Crystal record: BaVO2S (P4/mmm)

This crystal was built from SrTiO2S (P4/mmm; itself made from SrTiO3 by substitution) by replacing Sr by Ba, then replacing Ti by V.

PBEsol: plane-wave DFT (VASP), gave the structure
CHGNet 0.3.0: machine-learned potential, relaxed for itself

Computing times, on virtual CPUs of a shared server
Method | k-points | One run
PBEsol (VASP) | 9×9×8 | 2.8 min on 1 CPU
CHGNet 0.3.0 | n/a | under 1 s on 1 CPU
One run is the wall time to compute the 5-atom cell from scratch, at fixed geometry with those k-points, plus any analysis of its bands, orbitals and charges, which differs between methods.

A machine-learned potential finds that this structure, once disturbed, distorts and gains at least 275 meV per atom. The formation energy's elemental references include the S8 molecule. The density of states is a broadened average over interpolated bands, and can be 20% or more from the value at the Fermi level itself. Bulk BaVO2S was computed with parallel spins. At its relaxed geometry under PBEsol, the lower of two antiparallel starts ends within 15 meV per magnetic atom, so the true order is left open.

The crystal is tetragonal (P4/mmm). Its primitive cell in JSON:
{"lattice_angstrom": [[4.0396, 0.0, 0.0], [0.0, 4.0396, 0.0], [0.0, 0.0, 4.5908]], "species": ["O", "O", "S", "V", "Ba"], "fractional": [[0.0, 0.5, 0.5], [0.5, 0.0, 0.5], [0.5, 0.5, 0.0], [0.5, 0.5, 0.5], [0.0, 0.0, 0.0]]}

Formation energy (eV/atom): PBEsol gives −2.040
Spin moment per atom (μB): PBEsol gives 0.07
Volume per atom (Å³): PBEsol gives 14.98, CHGNet 0.3.0 gives 16.42
Bulk modulus (GPa): CHGNet 0.3.0 gives 89
Density of states at E_F (states/eV per atom): PBEsol gives 0.41

It has no band gap in PBEsol, and the states at the Fermi level are mainly V d.

At 0 K, CHGNet 0.3.0 finds it unstable, with imaginary vibration at the zone centre (down to 470i cm⁻¹).